Relaxed structures: RbScO2

The amount of Ca in strained RbScO2 was varied, by putting it in place of one Sc atom in cells of 32 and 16 atoms. In each cell the atoms and the lattice normal to the strained plane relaxed.

Ca substituting for Sc in RbScO2 (P63/mmc), under -4.5% of biaxial strain in the (0001) plane, 12.5% Ca, spin-polarized, relaxed in PBE (GPAW):
{"group": "P-3m1", "cell": {"a": 6.275, "c": 13.152}, "sites": [["Ca", "1a", 0, 0, 0], ["O", "2d", "1/3", "2/3", 0.5854], ["O", "2d", "1/3", "2/3", 0.9135], ["O", "6i", 0.1665, 0.333, 0.4153], ["O", "6i", 0.177, 0.354, 0.0901], ["Rb", "2d", "1/3", "2/3", 0.2535], ["Rb", "6i", 0.1668, 0.3336, 0.7504], ["Sc", "1b", 0, 0, 0.5], ["Sc", "3e", 0, 0.5, 0], ["Sc", "3f", 0, 0.5, 0.5]]}
